Relaxed structures: LaRhP

In LaRhP, every Rh atom was replaced by Cu, Ir or Pt. Each began in the structure of LaRhP, and the atoms and the lattice relaxed within its symmetry.

LaRhP (I41md), relaxed in optB88-vdW (VASP):
{"group": "I4_1md", "cell": {"a": 4.137, "c": 14.533}, "sites": [["La", "4a", 0, 0, 0], ["P", "4a", 0, 0, 0.4207], ["Rh", "4a", 0, 0, 0.5867]]}

LaRhP (I41md), relaxed in MS-B86bl (VASP):
{"group": "I4_1md", "cell": {"a": 4.127, "c": 14.352}, "sites": [["La", "4a", 0, 0, 0.9995], ["P", "4a", 0, 0, 0.4205], ["Rh", "4a", 0, 0, 0.5873]]}

LaRhP (I41md), relaxed in HSE12s (our DFT code):
{"group": "I4_1md", "cell": {"a": 4.12, "c": 14.309}, "sites": [["La", "4a", 0, 0, 0.0002], ["P", "4a", 0, 0, 0.42], ["Rh", "4a", 0, 0, 0.5871]]}

LaRhP (I41md), relaxed in vdW-DF-cx (SIESTA):
{"group": "I4_1md", "cell": {"a": 4.114, "c": 14.421}, "sites": [["La", "4a", 0, 0, 0.9999], ["P", "4a", 0, 0, 0.4206], ["Rh", "4a", 0, 0, 0.5868]]}

LaCuP (I41md), relaxed in PBEsol (our DFT code):
{"group": "I4_1md", "cell": {"a": 4.082, "c": 13.877}, "sites": [["Cu", "4a", 0, 0, 0.5863], ["La", "4a", 0, 0, 0.0024], ["P", "4a", 0, 0, 0.4186]]}

LaCuP (I41md), relaxed in r2SCAN+SOC (our DFT code):
{"group": "I4_1md", "cell": {"a": 4.14, "c": 14.027}, "sites": [["Cu", "4a", 0, 0, 0.5859], ["La", "4a", 0, 0, 0.0026], ["P", "4a", 0, 0, 0.4187]]}

LaCuP (I41md), relaxed in HSE06 (our DFT code):
{"group": "I4_1md", "cell": {"a": 4.134, "c": 14.11}, "sites": [["Cu", "4a", 0, 0, 0.5856], ["La", "4a", 0, 0, 0.0031], ["P", "4a", 0, 0, 0.4186]]}

LaCuP (I41md), relaxed in HSE12s (our DFT code):
{"group": "I4_1md", "cell": {"a": 4.14, "c": 14.14}, "sites": [["Cu", "4a", 0, 0, 0.5856], ["La", "4a", 0, 0, 0.0032], ["P", "4a", 0, 0, 0.4185]]}

LaCuP (I41md), relaxed in vdW-DF-cx (SIESTA):
{"group": "I4_1md", "cell": {"a": 4.109, "c": 14.022}, "sites": [["Cu", "4a", 0, 0, 0.5861], ["La", "4a", 0, 0, 0.0025], ["P", "4a", 0, 0, 0.4187]]}

LaIrP (I41md), relaxed in r2SCAN+SOC (our DFT code):
{"group": "I4_1md", "cell": {"a": 4.166, "c": 14.26}, "sites": [["Ir", "4a", 0, 0, 0.5878], ["La", "4a", 0, 0, 0.9995], ["P", "4a", 0, 0, 0.42]]}

LaIrP (I41md), relaxed in HSE06 (our DFT code):
{"group": "I4_1md", "cell": {"a": 4.137, "c": 14.297}, "sites": [["Ir", "4a", 0, 0, 0.5877], ["La", "4a", 0, 0, 0.9991], ["P", "4a", 0, 0, 0.4205]]}

LaIrP (I41md), relaxed in HSE12s (our DFT code):
{"group": "I4_1md", "cell": {"a": 4.139, "c": 14.254}, "sites": [["Ir", "4a", 0, 0, 0.5877], ["La", "4a", 0, 0, 0.9992], ["P", "4a", 0, 0, 0.4204]]}

LaIrP (I41md), relaxed in vdW-DF-cx (SIESTA):
{"group": "I4_1md", "cell": {"a": 4.136, "c": 14.329}, "sites": [["Ir", "4a", 0, 0, 0.5873], ["La", "4a", 0, 0, 0.9995], ["P", "4a", 0, 0, 0.4205]]}

LaPtP (I41md), relaxed in PBEsol (our DFT code):
{"group": "I4_1md", "cell": {"a": 4.136, "c": 14.445}, "sites": [["La", "4a", 0, 0, 0.0013], ["P", "4a", 0, 0, 0.4191], ["Pt", "4a", 0, 0, 0.5869]]}

LaPtP (I41md), relaxed in optB88-vdW (VASP):
{"group": "I4_1md", "cell": {"a": 4.181, "c": 14.735}, "sites": [["La", "4a", 0, 0, 0.0015], ["P", "4a", 0, 0, 0.4192], ["Pt", "4a", 0, 0, 0.5866]]}

LaPtP (I41md), relaxed in r2SCAN+SOC (our DFT code):
{"group": "I4_1md", "cell": {"a": 4.179, "c": 14.537}, "sites": [["La", "4a", 0, 0, 0.0016], ["P", "4a", 0, 0, 0.4186], ["Pt", "4a", 0, 0, 0.5872]]}

LaPtP (I41md), relaxed in HSE06 (our DFT code):
{"group": "I4_1md", "cell": {"a": 4.161, "c": 14.576}, "sites": [["La", "4a", 0, 0, 0.0019], ["P", "4a", 0, 0, 0.4186], ["Pt", "4a", 0, 0, 0.5868]]}

LaPtP (I41md), relaxed in HSE12s (our DFT code):
{"group": "I4_1md", "cell": {"a": 4.161, "c": 14.561}, "sites": [["La", "4a", 0, 0, 0.0018], ["P", "4a", 0, 0, 0.4187], ["Pt", "4a", 0, 0, 0.5869]]}

LaPtP (I41md), relaxed in vdW-DF-cx (SIESTA):
{"group": "I4_1md", "cell": {"a": 4.156, "c": 14.596}, "sites": [["La", "4a", 0, 0, 0.0015], ["P", "4a", 0, 0, 0.4193], ["Pt", "4a", 0, 0, 0.5866]]}

LaCuP (I41md), held on the lattice of LaRhP, relaxed in r2SCAN (our DFT code):
{"group": "I4_1md", "cell": {"a": 4.141, "c": 14.378}, "sites": [["Cu", "4a", 0, 0, 0.5857], ["La", "4a", 0, 0, 0.0025], ["P", "4a", 0, 0, 0.4191]]}

LaCuP (I41md), held on the lattice of LaRhP, relaxed in PBEsol (our DFT code):
{"group": "I4_1md", "cell": {"a": 4.097, "c": 14.234}, "sites": [["Cu", "4a", 0, 0, 0.586], ["La", "4a", 0, 0, 0.0024], ["P", "4a", 0, 0, 0.4189]]}

LaCuP (I41md), held on the lattice of LaRhP, relaxed in r2SCAN+SOC (our DFT code):
{"group": "I4_1md", "cell": {"a": 4.142, "c": 14.374}, "sites": [["Cu", "4a", 0, 0, 0.5857], ["La", "4a", 0, 0, 0.0025], ["P", "4a", 0, 0, 0.4191]]}

LaCuP (I41md), held on the lattice of LaRhP, relaxed in HSE06 (our DFT code):
{"group": "I4_1md", "cell": {"a": 4.119, "c": 14.342}, "sites": [["Cu", "4a", 0, 0, 0.5855], ["La", "4a", 0, 0, 0.0028], ["P", "4a", 0, 0, 0.419]]}

LaCuP (I41md), held on the lattice of LaRhP, relaxed in HSE12s (our DFT code):
{"group": "I4_1md", "cell": {"a": 4.119, "c": 14.312}, "sites": [["Cu", "4a", 0, 0, 0.5855], ["La", "4a", 0, 0, 0.0029], ["P", "4a", 0, 0, 0.4188]]}

LaCuP (I41md), held on the lattice of LaRhP, relaxed in vdW-DF-cx (SIESTA):
{"group": "I4_1md", "cell": {"a": 4.114, "c": 14.421}, "sites": [["Cu", "4a", 0, 0, 0.5858], ["La", "4a", 0, 0, 0.0024], ["P", "4a", 0, 0, 0.4192]]}
